Relaxed structures: MgIn2S4

In MgIn2S4, a fraction x of the In atoms was replaced by Al. Every composition used one cell of 7 atoms with 2 of these sites, and the atoms and the lattice relaxed.

MgIn2S4 (P-42m), relaxed in r2SCAN (our DFT code):
{"group": "P-42m", "cell": {"a": 5.573, "c": 5.707}, "sites": [["In", "2f", 0, 0.5, 0.5], ["Mg", "1a", 0, 0, 0], ["S", "4n", 0.2602, 0.2602, 0.2367]]}

MgIn2S4 (P-42m), relaxed in r2SCAN+D3(BJ) (our DFT code):
{"group": "P-42m", "cell": {"a": 5.542, "c": 5.648}, "sites": [["In", "2f", 0, 0.5, 0.5], ["Mg", "1a", 0, 0, 0], ["S", "4n", 0.2622, 0.2622, 0.2338]]}

MgIn2S4 (P-42m), relaxed in TM (VASP):
{"group": "P-42m", "cell": {"a": 5.519, "c": 5.63}, "sites": [["In", "2f", 0, 0.5, 0.5], ["Mg", "1a", 0, 0, 0], ["S", "4n", 0.2651, 0.2651, 0.23]]}

MgIn2S4 (P-42m), relaxed in vdW-DF (SIESTA):
{"group": "P-42m", "cell": {"a": 5.734, "c": 5.81}, "sites": [["In", "2f", 0, 0.5, 0.5], ["Mg", "1a", 0, 0, 0], ["S", "4n", 0.2609, 0.2609, 0.2325]]}

MgAlInS4 (P222), relaxed in PBEsol (our DFT code):
{"group": "P222", "cell": {"a": 5.099, "b": 5.542, "c": 5.713}, "sites": [["Al", "1f", 0.5, 0, 0.5], ["In", "1g", 0, 0.5, 0.5], ["Mg", "1a", 0, 0, 0], ["S", "4u", 0.2842, 0.2473, 0.2491]]}

MgAlInS4 (P222), relaxed in r2SCAN+D3(BJ) (our DFT code):
{"group": "P222", "cell": {"a": 5.129, "b": 5.539, "c": 5.692}, "sites": [["Al", "1f", 0.5, 0, 0.5], ["In", "1g", 0, 0.5, 0.5], ["Mg", "1a", 0, 0, 0], ["S", "4u", 0.2814, 0.2448, 0.2504]]}

MgAlInS4 (P222), relaxed in TM (VASP):
{"group": "P222", "cell": {"a": 5.069, "b": 5.553, "c": 5.702}, "sites": [["Al", "1f", 0.5, 0, 0.5], ["In", "1g", 0, 0.5, 0.5], ["Mg", "1a", 0, 0, 0], ["S", "4u", 0.2847, 0.246, 0.2484]]}

MgAlInS4 (P222), relaxed in vdW-DF (SIESTA):
{"group": "P222", "cell": {"a": 5.306, "b": 5.688, "c": 5.821}, "sites": [["Al", "1f", 0.5, 0, 0.5], ["In", "1g", 0, 0.5, 0.5], ["Mg", "1a", 0, 0, 0], ["S", "4u", 0.2819, 0.2429, 0.2497]]}

MgAl2S4 (P-42m), relaxed in r2SCAN (our DFT code):
{"group": "P-42m", "cell": {"a": 5.178, "c": 5.7}, "sites": [["Al", "2f", 0, 0.5, 0.5], ["Mg", "1a", 0, 0, 0], ["S", "4n", 0.2621, 0.2621, 0.2647]]}

MgAl2S4 (P-42m), relaxed in PBEsol (our DFT code):
{"group": "P-42m", "cell": {"a": 5.149, "c": 5.673}, "sites": [["Al", "2f", 0, 0.5, 0.5], ["Mg", "1a", 0, 0, 0], ["S", "4n", 0.2659, 0.2659, 0.2611]]}

MgAl2S4 (P-42m), relaxed in r2SCAN+D3(BJ) (our DFT code):
{"group": "P-42m", "cell": {"a": 5.153, "c": 5.648}, "sites": [["Al", "2f", 0, 0.5, 0.5], ["Mg", "1a", 0, 0, 0], ["S", "4n", 0.2636, 0.2636, 0.2625]]}

MgAl2S4 (P-42m), relaxed in TM (VASP):
{"group": "P-42m", "cell": {"a": 5.14, "c": 5.641}, "sites": [["Al", "2f", 0, 0.5, 0.5], ["Mg", "1a", 0, 0, 0], ["S", "4n", 0.2653, 0.2653, 0.2608]]}

MgAl2S4 (P-42m), relaxed in vdW-DF (SIESTA):
{"group": "P-42m", "cell": {"a": 5.275, "c": 5.784}, "sites": [["Al", "2f", 0, 0.5, 0.5], ["Mg", "1a", 0, 0, 0], ["S", "4n", 0.2633, 0.2633, 0.2631]]}
